Relaxed structures: Sr3SeTe2

Films of Sr3SeTe2 were cut with (001), (010) or (100) faces. Each has the bulk's composition, and bare surfaces. Indices refer to the conventional cell of the ordered crystal (Immm). On the cubic axes of the simpler crystal in which Se and Te aren't told apart, (001) is of the type {110}, (010) is of the type {100} and (100) is of the type {110}. The in-plane lattice was held at the bulk's, and all atoms relaxed.

The (010) surface of Sr3SeTe2 (Immm), 13.0 Å film, relaxed in HSE06 (VASP):
24
Lattice="13.9282 0 0 0 4.6206 0 0 0 22.7398" pbc="T T F"
Te 4.588 0 6.306
Te 9.34 0 6.306
Se 0 0 6.574
Sr 2.172 2.31 6.551
Sr 6.964 2.31 6.563
Sr 11.756 2.31 6.551
Sr 4.766 0 9.647
Sr 9.162 0 9.647
Se 6.964 2.31 9.69
Sr 0 0 9.765
Te 2.356 2.31 9.785
Te 11.572 2.31 9.785
Se 0 0 13.05
Te 4.608 0 12.954
Te 9.32 0 12.954
Sr 6.964 2.31 12.974
Sr 2.198 2.31 13.092
Sr 11.73 2.31 13.092
Sr 0 0 16.177
Sr 4.792 0 16.189
Sr 9.136 0 16.189
Se 6.964 2.31 16.166
Te 2.376 2.31 16.434
Te 11.552 2.31 16.434

The (010) surface of Sr3SeTe2 (Immm), 13.0 Å film, relaxed in PBEsol (GPAW):
24
Lattice="13.7572 0 0 0 4.5627 0 0 0 22.7398" pbc="T T F"
Te 4.529 0 6.363
Te 9.228 0 6.363
Se 0 0 6.634
Sr 2.145 2.281 6.601
Sr 6.879 2.281 6.616
Sr 11.612 2.281 6.601
Sr 4.709 0 9.669
Sr 9.048 0 9.669
Se 6.879 2.281 9.714
Sr 0 0 9.79
Te 2.332 2.281 9.804
Te 11.425 2.281 9.804
Te 4.547 0 12.936
Te 9.211 0 12.936
Sr 6.879 2.281 12.95
Se 0 0 13.025
Sr 2.17 2.281 13.071
Sr 11.588 2.281 13.071
Sr 0 0 16.124
Sr 4.734 0 16.139
Sr 9.023 0 16.139
Se 6.879 2.281 16.106
Te 2.349 2.281 16.377
Te 11.408 2.281 16.377

The (010) surface of Sr3SeTe2 (Immm), 13.0 Å film, relaxed in r2SCAN (VASP):
24
Lattice="13.9531 0 0 0 4.6295 0 0 0 22.7398" pbc="T T F"
Te 4.596 0 6.298
Te 9.357 0 6.298
Sr 2.175 2.315 6.532
Sr 11.778 2.315 6.532
Se 0 0 6.563
Sr 6.977 2.315 6.552
Sr 4.775 0 9.648
Sr 9.178 0 9.648
Se 6.977 2.315 9.689
Sr 0 0 9.76
Te 2.359 2.315 9.776
Te 11.594 2.315 9.776
Te 4.617 0 12.963
Te 9.336 0 12.963
Sr 6.977 2.315 12.98
Se 0 0 13.05
Sr 2.202 2.315 13.091
Sr 11.751 2.315 13.091
Sr 0 0 16.188
Sr 4.802 0 16.208
Sr 9.152 0 16.208
Se 6.977 2.315 16.177
Te 2.381 2.315 16.442
Te 11.572 2.315 16.442

The (100) surface of Sr3SeTe2 (Immm), 9.1 Å film, relaxed in HSE06 (VASP):
24
Lattice="13.9282 0 0 0 6.5763 0 0 0 19.8441" pbc="T T F"
Te 2.358 0 6.314
Te 11.57 0 6.314
Se 6.964 0 6.555
Sr 6.964 3.288 6.625
Sr 2.225 3.288 6.745
Sr 11.703 3.288 6.745
Sr 0 0 8.563
Sr 4.762 0 8.585
Sr 9.166 0 8.585
Se 0 3.288 8.76
Te 4.65 3.288 8.819
Te 9.279 3.288 8.819
Te 2.314 0 11.025
Te 11.614 0 11.025
Se 6.964 0 11.084
Sr 2.202 3.288 11.259
Sr 6.964 3.288 11.281
Sr 11.726 3.288 11.259
Sr 4.739 0 13.099
Sr 9.189 0 13.099
Sr 0 0 13.219
Se 0 3.288 13.289
Te 4.606 3.288 13.53
Te 9.322 3.288 13.53

The (100) surface of Sr3SeTe2 (Immm), 9.1 Å film, relaxed in PBEsol (GPAW):
24
Lattice="13.7572 0 0 0 6.4932 0 0 0 19.8441" pbc="T T F"
Te 2.334 0 6.351
Te 11.423 0 6.351
Se 6.879 0 6.582
Sr 6.879 3.247 6.648
Sr 2.197 3.247 6.769
Sr 11.56 3.247 6.769
Sr 0 0 8.587
Sr 4.704 0 8.613
Sr 9.053 0 8.613
Se 0 3.247 8.788
Te 4.591 3.247 8.838
Te 9.166 3.247 8.838
Te 2.288 0 11.006
Te 11.47 0 11.006
Se 6.879 0 11.056
Sr 2.174 3.247 11.231
Sr 11.583 3.247 11.231
Sr 6.879 3.247 11.257
Sr 4.682 0 13.075
Sr 9.075 0 13.075
Sr 0 0 13.197
Se 0 3.247 13.262
Te 4.544 3.247 13.493
Te 9.213 3.247 13.493

The (100) surface of Sr3SeTe2 (Immm), 9.1 Å film, relaxed in r2SCAN (VASP):
24
Lattice="13.9531 0 0 0 6.5881 0 0 0 19.8441" pbc="T T F"
Te 2.362 0 6.308
Te 11.591 0 6.308
Se 6.977 0 6.554
Sr 6.977 3.294 6.608
Sr 2.227 3.294 6.731
Sr 11.727 3.294 6.731
Sr 0 0 8.568
Sr 4.77 0 8.589
Sr 9.183 0 8.589
Se 0 3.294 8.761
Te 4.657 3.294 8.813
Te 9.296 3.294 8.813
Te 2.319 0 11.031
Te 11.634 0 11.031
Se 6.977 0 11.083
Sr 2.207 3.294 11.255
Sr 6.977 3.294 11.276
Sr 11.747 3.294 11.255
Sr 4.75 0 13.113
Sr 9.203 0 13.113
Sr 0 0 13.237
Se 0 3.294 13.29
Te 4.614 3.294 13.536
Te 9.339 3.294 13.536
